Relaxed structures: PdNiGe

In PdNiGe, every Ni atom was replaced by Co, Ru or Ir. Each began in the structure of PdNiGe, and the atoms and the lattice relaxed within its symmetry.

PdRuGe (P63/mmc), held on the lattice of PdNiGe, relaxed in PBEsol (VASP):
{"group": "P6_3/mmc", "cell": {"a": 4.187, "c": 5.239}, "sites": [["Ge", "2c", "1/3", "2/3", 0.25], ["Pd", "2d", "1/3", "2/3", 0.75], ["Ru", "2a", 0, 0, 0]]}
